Computed properties of CeHgO3 (R32)

This crystal was derived from CeZnO3 (R32; itself made from Al2O3 by substitution) by replacing Zn by Hg.

Method
We optimised the atoms and lattice with plane-wave PBEsol in VASP, keeping the symmetry. We then ran the hybrid HSEsol (VASP) and mBJ (VASP) on the result. For comparison we relaxed it with the machine-learned potential MACE-MPA-0.

Computing times, on virtual CPUs of a shared server
Method | k-points | One run
PBEsol (VASP) | 6×6×6 | 2.4 min on 4 CPUs
mBJ (VASP) | 6×6×6 | 18 min on 2 CPUs
HSEsol (VASP) | 3×3×3 | 13 min on 6 CPUs
MACE-MPA-0 | n/a | under 1 s on 1 CPU
One run is the wall time to compute the 10-atom cell from scratch, at fixed geometry with those k-points, plus any analysis of its bands, orbitals and charges, which differs between methods.

A machine-learned potential finds that this structure, once disturbed, distorts and gains at least 16 meV per atom. Spin-orbit coupling is left out of the properties listed below, though the crystal holds Hg. In PBEsol, the valence edge lies off the points of symmetry and was only roughly located, which at times puts the hole mass 10% or more off.

Structure
The crystal is trigonal (R32). Its primitive cell in extended XYZ format, in Å:
10
Lattice="2.8746 1.6596 5.3865 -2.8746 1.6596 5.3865 0 -3.3193 5.3865" pbc="T T T"
O 1.286 1.66 5.387
O -0.92 -1.593 8.08
O 0.794 -1.943 5.387
O -2.08 0.284 5.387
O -0.92 1.593 8.08
O 1.839 0 8.08
Hg 0 0 6.312
Hg 0 0 9.847
Ce 0 0 14.486
Ce 0 0 1.674

Ce has 6 O at 2.21 to 2.31 Å; Hg has 6 O at 2.29 to 2.55 Å.

Properties
Band gap (eV): PBEsol gives 1.34, HSEsol gives 2.65, mBJ gives 1.59
Formation energy (eV/atom): PBEsol gives −2.049, MACE-MPA-0 gives −2.153
Volume per atom (Å³): PBEsol gives 15.42, MACE-MPA-0 gives 16.13
Harmonic-mean electron mass (m_e): PBEsol gives 0.704
Harmonic-mean hole mass (m_e): PBEsol gives 1.79

In PBEsol the gap is indirect.

Stability
At 0 K, MACE-MPA-0 finds it unstable against strain.